Relaxed structures: CsKSeF6

One point defect at a time was put into CsKSeF6: K interstitial; H interstitial. The perfect cell has 27 atoms. Its lattice was held, and the atoms relaxed.

CsKSeF6 (P312), relaxed in r2SCAN (VASP):
{"group": "P312", "cell": {"a": 6.325, "c": 5.805}, "sites": [["Cs", "1a", 0, 0, 0], ["F", "6l", 0.0772, 0.4155, 0.3092], ["K", "1f", "2/3", "1/3", 0.5], ["Se", "1d", "1/3", "2/3", 0.5]]}

CsKSeF6 (P312), relaxed in PBEsol+D3 (SIESTA):
{"group": "P312", "cell": {"a": 6.35, "c": 5.55}, "sites": [["Cs", "1a", 0, 0, 0], ["F", "6l", 0.4131, 0.0716, 0.7032], ["K", "1d", "1/3", "2/3", 0.5], ["Se", "1f", "2/3", "1/3", 0.5]]}

A neutral K interstitial in CsKSeF6 (P312), 27-atom cell, spin-polarized, relaxed in r2SCAN (VASP):
{"group": "R32", "cell": {"a": 10.955, "c": 17.416}, "sites": [["Cs", "9e", 0, 0.6603, 0.5], ["F", "18f", 0.0733, 0.2432, 0.933], ["F", "18f", 0.0747, 0.4953, 0.9326], ["F", "18f", 0.0768, 0.2147, 0.6027], ["K", "3a", 0, 0, 0], ["K", "3b", 0, 0, 0.5], ["K", "6c", 0, 0, 0.3046], ["Se", "9d", 0, 0.336, 0]]}

A neutral K interstitial in CsKSeF6 (P312), 27-atom cell, spin-polarized, relaxed in PBEsol (VASP):
{"group": "R32", "cell": {"a": 10.91, "c": 17.437}, "sites": [["Cs", "9d", 0, 0.6596, 0], ["F", "18f", 0.0755, 0.245, 0.4342], ["F", "18f", 0.0765, 0.4986, 0.4319], ["F", "18f", 0.0777, 0.2169, 0.1021], ["K", "3a", 0, 0, 0], ["K", "3b", 0, 0, 0.5], ["K", "6c", 0, 0, 0.1937], ["Se", "9e", 0, 0.3372, 0.5]]}

A neutral K interstitial in CsKSeF6 (P312), 27-atom cell, spin-polarized, relaxed in PBEsol+D3 (SIESTA):
{"group": "R32", "cell": {"a": 10.998, "c": 16.651}, "sites": [["Cs", "9e", 0, 0.6592, 0.5], ["F", "18f", 0.0652, 0.2343, 0.9266], ["F", "18f", 0.0729, 0.4936, 0.9251], ["F", "18f", 0.0848, 0.2153, 0.6072], ["K", "3a", 0, 0, 0], ["K", "3b", 0, 0, 0.5], ["K", "6c", 0, 0, 0.294], ["Se", "9d", 0, 0.3335, 0]]}

A neutral H interstitial in CsKSeF6 (P312), 27-atom cell, spin-polarized, relaxed in r2SCAN (VASP):
{"group": "R32", "cell": {"a": 10.955, "c": 17.416}, "sites": [["Cs", "9e", 0, 0.6678, 0.5], ["F", "18f", 0.0799, 0.2449, 0.9354], ["F", "18f", 0.0826, 0.2487, 0.2688], ["F", "18f", 0.0834, 0.2452, 0.6049], ["H", "3b", 0, 0, 0.5], ["K", "3a", 0, 0, 0], ["K", "6c", 0, 0, 0.329], ["Se", "9d", 0, 0.3328, 0]]}

A neutral H interstitial in CsKSeF6 (P312), 27-atom cell, spin-polarized, relaxed in PBEsol (VASP):
{"group": "R32", "cell": {"a": 10.91, "c": 17.437}, "sites": [["Cs", "9d", 0, 0.6684, 0], ["F", "18f", 0.0816, 0.2455, 0.4355], ["F", "18f", 0.0838, 0.245, 0.1046], ["F", "18f", 0.0839, 0.2487, 0.7687], ["H", "3a", 0, 0, 0], ["K", "3b", 0, 0, 0.5], ["K", "6c", 0, 0, 0.1715], ["Se", "9e", 0, 0.3331, 0.5]]}

A neutral H interstitial in CsKSeF6 (P312), 27-atom cell, spin-polarized, relaxed in PBEsol+D3 (SIESTA):
{"group": "R32", "cell": {"a": 10.998, "c": 16.651}, "sites": [["Cs", "9e", 0, 0.6668, 0.5], ["F", "18f", 0.0712, 0.2359, 0.9278], ["F", "18f", 0.0812, 0.4976, 0.9287], ["F", "18f", 0.0905, 0.2422, 0.6079], ["H", "3b", 0, 0, 0.5], ["K", "3a", 0, 0, 0], ["K", "6c", 0, 0, 0.3184], ["Se", "9d", 0, 0.3304, 0]]}
